Relaxed structures: Sn

In pure Sn, one Sn atom in 32 was replaced by Be, Lu or Re. All runs used one cell of 32 atoms, in which the atoms and the lattice relaxed.

Be substituting for Sn in Sn (Fd-3m), 1 in 32, relaxed in r2SCAN:
{"group": "I-43m", "cell": {"a": 12.997}, "sites": [["Be", "2a", 0, 0, 0], ["Sn", "6b", 0, 0, 0.5], ["Sn", "8c", 0.1094, 0.1094, 0.1094], ["Sn", "24g", 0.0041, 0.2456, 0.2456], ["Sn", "24g", 0.1263, 0.3736, 0.3736]]}

Be substituting for Sn in Sn (Fd-3m), 1 in 32, relaxed in PBEsol:
{"group": "I-43m", "cell": {"a": 12.932}, "sites": [["Be", "2a", 0, 0, 0], ["Sn", "6b", 0, 0, 0.5], ["Sn", "8c", 0.1087, 0.1087, 0.1087], ["Sn", "24g", 0.0046, 0.2454, 0.2454], ["Sn", "24g", 0.1264, 0.1264, 0.6266]]}

Be substituting for Sn in Sn (Fd-3m), 1 in 32, relaxed in HSE06:
{"group": "I-43m", "cell": {"a": 12.979}, "sites": [["Be", "2a", 0, 0, 0], ["Sn", "6b", 0, 0, 0.5], ["Sn", "8c", 0.1094, 0.1094, 0.1094], ["Sn", "24g", 0.0041, 0.2456, 0.2456], ["Sn", "24g", 0.1263, 0.3736, 0.3736]]}

Lu substituting for Sn in Sn (Fd-3m), 1 in 32, relaxed in r2SCAN:
{"group": "I-43m", "cell": {"a": 13.188}, "sites": [["Lu", "2a", 0, 0, 0], ["Sn", "6b", 0, 0, 0.5], ["Sn", "8c", 0.1292, 0.1292, 0.1292], ["Sn", "24g", 0.0027, 0.2519, 0.2519], ["Sn", "24g", 0.1234, 0.1234, 0.6264]]}

Lu substituting for Sn in Sn (Fd-3m), 1 in 32, relaxed in PBEsol:
{"group": "I-43m", "cell": {"a": 13.128}, "sites": [["Lu", "2a", 0, 0, 0], ["Sn", "6b", 0, 0, 0.5], ["Sn", "8c", 0.129, 0.129, 0.129], ["Sn", "24g", 0.0027, 0.252, 0.252], ["Sn", "24g", 0.1234, 0.1234, 0.6266]]}

Lu substituting for Sn in Sn (Fd-3m), 1 in 32, relaxed in HSE06:
{"group": "I-43m", "cell": {"a": 13.172}, "sites": [["Lu", "2a", 0, 0, 0], ["Sn", "6b", 0, 0, 0.5], ["Sn", "8c", 0.13, 0.13, 0.13], ["Sn", "24g", 0.0025, 0.2521, 0.2521], ["Sn", "24g", 0.1233, 0.1233, 0.6263]]}

Re substituting for Sn in Sn (Fd-3m), 1 in 32, relaxed in r2SCAN:
{"group": "I-43m", "cell": {"a": 13.061}, "sites": [["Re", "2a", 0, 0, 0], ["Sn", "6b", 0, 0, 0.5], ["Sn", "8c", 0.115, 0.115, 0.115], ["Sn", "24g", 0.0018, 0.2478, 0.2478], ["Sn", "24g", 0.1256, 0.3741, 0.3741]]}

Re substituting for Sn in Sn (Fd-3m), 1 in 32, relaxed in PBEsol:
{"group": "I-43m", "cell": {"a": 13.009}, "sites": [["Re", "2a", 0, 0, 0], ["Sn", "6b", 0, 0, 0.5], ["Sn", "8c", 0.1145, 0.1145, 0.1145], ["Sn", "24g", 0.002, 0.2478, 0.2478], ["Sn", "24g", 0.1258, 0.1258, 0.6259]]}

Re substituting for Sn in Sn (Fd-3m), 1 in 32, relaxed in HSE06:
{"group": "I-43m", "cell": {"a": 13.041}, "sites": [["Re", "2a", 0, 0, 0], ["Sn", "6b", 0, 0, 0.5], ["Sn", "8c", 0.1153, 0.1153, 0.1153], ["Sn", "24g", 0.0018, 0.2478, 0.2478], ["Sn", "24g", 0.1255, 0.374, 0.374]]}
